Computed properties of Y5Pd4In (P4/mmm)

The starting structure is a calculated one from the Alexandria database (agm003640370).

r2SCAN: meta-GGA DFT (our DFT code), gave the structure
HSE06: hybrid DFT (our DFT code), at the r2SCAN geometry
PBEsol: plane-wave DFT (our DFT code), relaxed for itself

Computing times, on virtual CPUs of a shared AMD EPYC server
Method | k-points | One run
r2SCAN (our DFT code) | 9×9×2 | 58 s on 1 CPU
r2SCAN (VASP) | 9×9×2 | not given
PBEsol (our DFT code) | 9×9×2 | 35 s on 1 CPU
r2SCAN+SOC (our DFT code) | 9×9×2 | 63 s on 2 CPUs
HSE06 (our DFT code) | 9×9×2 | 40 s on 8 CPUs
HSE12s (our DFT code) | 9×9×2 | 55 s on 8 CPUs
One run is the wall time to compute the 10-atom cell from scratch, at fixed geometry with those k-points, plus any analysis of its bands, orbitals and charges, which differs between methods.

HSE06 tends to make a metal's bands too wide and its moments too large, so a GGA is often nearer to measurement. The density of states is a broadened average over interpolated bands, and can be 20% or more from the value at the Fermi level itself.

The crystal is tetragonal (P4/mmm). Its primitive cell in JSON:
{"lattice_angstrom": [[3.5292, 0.0, 0.0], [0.0, 3.5292, 0.0], [0.0, 0.0, 17.9953]], "species": ["Y", "Y", "Y", "Y", "Y", "Pd", "Pd", "Pd", "Pd", "In"], "fractional": [[0.0, 0.0, 0.0], [0.0, 0.0, 0.1923], [0.0, 0.0, 0.8077], [0.0, 0.0, 0.3832], [0.0, 0.0, 0.6168], [0.5, 0.5, 0.0955], [0.5, 0.5, 0.9045], [0.5, 0.5, 0.2891], [0.5, 0.5, 0.7109], [0.5, 0.5, 0.5]]}

Formation energy (eV/atom): r2SCAN gives −0.861, PBEsol gives −0.805
Volume per atom (Å³): r2SCAN gives 22.41, PBEsol gives 21.71
Bulk modulus (GPa): PBEsol gives 90
Density of states at E_F (states/eV per atom): r2SCAN gives 0.55, HSE06 gives 0.47, PBEsol gives 0.62
Shear modulus (GPa): PBEsol gives 34
Debye temperature from elasticity (K): PBEsol gives 255

It has no band gap in r2SCAN. It has none in HSE06 or HSE12s either.

At 0 K, PBEsol finds no imaginary vibration at the zone centre.